CdCu3SnSiO8 (R3m)

This crystal was modelled from Mg4SnSiO8 (F-43m; itself made from Mg2SiO4 by substitution) by replacing 25% of the Mg by Cd in an ordered pattern, then replacing Mg by Cu.

How was it computed?
The DFT code relaxed the cell in PBEsol, with the DFT code's soft PAW datasets, plane waves to 420 eV, Gaussian smearing of 0.02 eV. A copy was also relaxed with the machine-learned potential MACE-MPA-0 and r2SCAN+D3(BJ)-ATM.

Computing times, on virtual CPUs of a shared Intel Xeon (Granite Rapids) server
Method | k-points | One run
PBEsol | 5×5×5 | 93 s on 2 CPUs
r2SCAN+D3(BJ)-ATM | 5×5×5 | 94 s on 4 CPUs
MACE-MPA-0 | n/a | under 1 s on 1 CPU
One run is the wall time to compute the 14-atom cell from scratch, at fixed geometry with those k-points, plus any analysis of its bands, orbitals and charges, which differs between methods.

Bulk CdCu3SnSiO8 was computed with parallel spins. At its relaxed geometry under PBEsol, the lower of two antiparallel starts ends within 15 meV per magnetic atom, so the true order is left open.

Where are the atoms?
The crystal is trigonal (R3m). Its primitive cell in fractional coordinates:
a, b, c = 6.374, 6.374, 6.374 Å; α, β, γ = 53.84°, 53.84°, 53.84°
O 0.106 0.106 0.106
O 0.1204 0.5753 0.1204
O 0.5753 0.1204 0.1204
O 0.1204 0.1204 0.5753
O 0.6715 0.6715 0.6715
O 0.6446 0.1265 0.6446
O 0.1265 0.6446 0.6446
O 0.6446 0.6446 0.1265
Cd 0.3759 0.3759 0.3759
Cu 0.3653 0.8767 0.3653
Cu 0.8767 0.3653 0.3653
Cu 0.3653 0.3653 0.8767
Si 0.7692 0.7692 0.7692
Sn 0.9881 0.9881 0.9881

What does the calculation predict?
Property | PBEsol | MACE-MPA-0 | r2SCAN+D3(BJ)-ATM
Band gap (eV) | 0.21 | n/a | 0.96
Formation energy (eV/atom) | −1.202 | −1.300 | −1.402
Spin moment per atom (μB) | 0.21 | n/a | 0.21
Volume per atom (Å³) | 11.20 | 11.75 | 11.13

The PBEsol gap is so narrow that the bands may be crossed or inverted.

What is known of its stability?
At 0 K, PBEsol finds no imaginary vibration at the zone centre.